Relaxed structures: SiC

The amount of As in SiC was varied, by putting it in place of one C atom (site 3 of 8) in cells of 48 and 16 atoms. In each cell the atoms and the lattice relaxed.

As substituting for C (site 3 of 8) in SiC (R3m), 4.17% As, relaxed in LDA (VASP):
48
Lattice="-0.0001 2.6815 -4.644 0.0001 -2.6815 -4.644 -20.2697 1.7882 0" pbc="T T T"
Si -10.219 0.903 -7.757
C -8.324 0.912 -7.77
Si -15.226 0.895 -7.74
C -13.34 0.896 -7.741
Si -2.454 0.886 -7.726
C -0.579 0.889 -7.733
Si -17.724 0.001 -6.192
C -15.839 -0.001 -6.192
Si -7.932 0 -6.192
As -5.706 0 -6.192
Si -20.219 1.788 -6.192
C -18.334 1.789 -6.192
Si -12.721 1.785 -6.192
C -10.828 1.777 -6.192
C -3.078 1.82 -6.192
Si -4.93 2.072 -6.192
C -10.828 -0.89 -4.652
Si -2.454 0.886 -4.658
C -0.579 0.889 -4.651
Si -20.233 -0.893 -4.644
C -18.342 -0.892 -4.644
Si -12.721 -0.892 -4.647
C -3.078 -0.909 -4.617
Si -15.226 0.895 -4.644
C -13.34 0.896 -4.643
Si -10.219 0.903 -4.627
C -8.324 0.912 -4.613
Si -17.725 2.683 -4.643
C -15.841 2.682 -4.643
Si -7.646 2.682 -4.644
C -5.715 2.681 -4.644
Si -4.93 -1.036 -4.398
Si -4.93 1.645 -3.342
Si -17.725 0.002 -3.096
C -15.841 0 -3.097
Si -7.646 0 -3.096
C -5.715 0 -3.096
Si -20.233 1.788 -3.096
C -18.342 1.789 -3.096
Si -12.722 1.79 -3.093
C -10.828 1.792 -3.088
C -3.078 1.773 -3.123
Si -15.226 0.893 -1.548
C -13.34 0.893 -1.548
Si -10.219 0.873 -1.548
C -8.325 0.859 -1.548
Si -2.454 0.91 -1.548
C -0.579 0.902 -1.548

As substituting for C (site 3 of 8) in SiC (R3m), 12.5% As, spin-polarized, relaxed in LDA (VASP):
16
Lattice="0 -2.6791 -1.5468 0 2.6791 -1.5468 21.4448 0.893 1.5468" pbc="T T T"
Si 5.295 -0.893 -1.547
C 7.183 -0.893 -1.547
Si 10.305 -0.893 -1.547
Si 2.794 0.893 -1.547
C 4.682 0.893 -1.547
Si 12.776 0.893 -1.547
As 15.21 0.893 -1.547
Si 0.29 0 0
C 2.182 0 0
Si 7.802 0 0
C 9.696 0 0
Si 16.738 0 0
C 18.632 0 0
C 12.206 1.786 0
Si 19.226 1.786 0
C 21.114 1.786 0
